Computed properties of MgCdZn2O4 (C2)

This crystal was derived from MgCdZn2O4 (Amm2; itself made from ZnO by substitution) by rearranging the Mg and Cd atoms into a pattern of space group C2.

How was it computed?
VASP relaxed the cell in r2SCAN, with PBE PAW potentials (O, Mg, Zn, Cd), a 520 eV cutoff, Gaussian smearing of 0.02 eV. That geometry also served for the hybrid PBE0 (VASP). A copy was also relaxed with PBE (VASP).

Computing times, on virtual CPUs of a shared server
Method | k-points | One run
r2SCAN (VASP) | 3×3×3 | not given
r2SCAN (GPAW) | 3×3×3 | 60 min on 8 CPUs
PBE (VASP) | 3×3×3 | not given
mBJ (VASP) | 3×3×3 | not given
PBE0 (VASP) | 2×2×2 | not given
One run is the wall time to compute the 24-atom cell from scratch, at fixed geometry with those k-points, plus any analysis of its bands, orbitals and charges, which differs between methods.

Where are the atoms?
The crystal is monoclinic, C2 (No. 5), with a = 10.271 Å, b = 8.241 Å, c = 8.518 Å, β = 116.5°. Its sites are O 2b (0, 0.992, 1/2), 4c (0.1569, 0.509, 0.151), 2b (0, 0.645, 1/2), 4c (0.1767, 0.163, 0.183), 4c (0.2303, 0.360, 0.540), 4c (0.1055, 0.354, 0.793), 4c (0.4378, 0.310, 0.126); Mg 4c (0.3351, 0.021, 0.334), 2a (0, 0.648, 0); Cd 2a (0, 0.017, 0), 4c (0.1692, 0.153, 0.663); Zn 4c (0.1057, 0.343, 0.285), 4c (0.0604, 0.821, 0.381), 4c (0.2272, 0.332, 0.048).

What is known of its stability?
At 0 K, the machine-learned potential MACE-MPA-0 finds no imaginary vibration at the zone centre.

What does the calculation predict?
Method | Band gap (eV) | Formation energy (eV/atom) | Volume per atom (Å³) | Harmonic-mean electron mass (m_e)
r2SCAN | 1.36 | −1.817 | 13.44 | 0.240
PBE0 | 3.23 | n/a | n/a | n/a
PBE | 0.93 | −1.606 | 13.98 | 0.196

In r2SCAN the gap is direct in this ordered cell; the valence edge is mainly O p and Zn d; the conduction edge is mainly O s and Zn s. mBJ in the program VASP disagrees on the harmonic-mean electron mass, giving 0.384 m_e.